Crystal record: HfZrMoN2 (Cm)

HfZrMoN2 was modelled from Zr2TiN2 (C2/m) by replacing 50% of the Zr by Hf in an ordered pattern, then replacing Ti by Mo.

Method
The geometry is from r2SCAN (VASP, 520 eV cutoff) under symmetry constraints. Values from PBEsol (GPAW), the machine-learned potential MACE-MPA-0 and SOGGA (VASP) follow a separate relaxation.

Computing times, on virtual CPUs of a shared Intel Xeon server
Method | k-points | One run
r2SCAN (VASP) | 8×8×6 | not given
r2SCAN (GPAW) | 8×8×6 | 19 min on 8 CPUs
PBEsol (GPAW) | 8×8×6 | 7.1 min on 8 CPUs
SOGGA (VASP) | 8×8×6 | not given
r2SCAN+rVV10 (VASP) | 8×8×6 | not given
MACE-MPA-0 | n/a | under 1 s on 1 CPU
PBEsol+DMFT (w2dynamics) | 8×8×6 | not given
One run is the wall time to compute the 10-atom cell from scratch, at fixed geometry with those k-points, plus any analysis of its bands, orbitals and charges, which differs between methods. DMFT's k-points and times are for primitive cells, which can have fewer atoms, and one run covers its bands and all the iterations of its loop.

SOGGA is a GGA for solids, which keeps the gradient expansion to second order. The density of states is a broadened average over interpolated bands, and can be 20% or more from the value at the Fermi level itself.

Structure
The crystal is monoclinic (Cm). Its primitive cell in POSCAR format:
HfZrMoN2
1.0
4.956 -2.2636 -0.0506
4.956 2.2636 -0.0506
-2.5217 0 5.8484
N Mo Zr Hf
4 2 2 2
Direct
0.1651 0.1651 0.0742
0.8328 0.8328 0.9223
0.4986 0.4986 0.7671
0.5054 0.5054 0.2353
0.3592 0.3592 0.4102
0.641 0.641 0.5902
0.0241 0.0241 0.2747
0.3187 0.3187 0.8889
0.9755 0.9755 0.7301
0.6795 0.6795 0.107

Properties
Method | Formation energy (eV/atom) | Volume per atom (Å³) | Bulk modulus (GPa) | Density of states at E_F (states/eV per atom)
r2SCAN | −1.432 | 13.06 | n/a | 0.25
PBEsol | −1.392 | 12.81 | n/a | 0.32
MACE-MPA-0 | −1.218 | 13.19 | 233 | n/a
SOGGA | −1.427 | 12.72 | n/a | 0.32

It has no band gap in r2SCAN. Dynamical mean-field theory (PBEsol+DMFT in w2dynamics; U = 3.7 eV and J = 0.53 eV on Mo d; a static U of 6 eV on N p) describes the paramagnet at 600 K. Such results depend on U and J, and some true Mott insulators stay metals. The paramagnet is a Fermi liquid. It has a mass enhancement of 1.1 and no large unscreened d moment.

Stability
At 0 K, MACE-MPA-0 finds no imaginary vibration in a supercell of 80 atoms.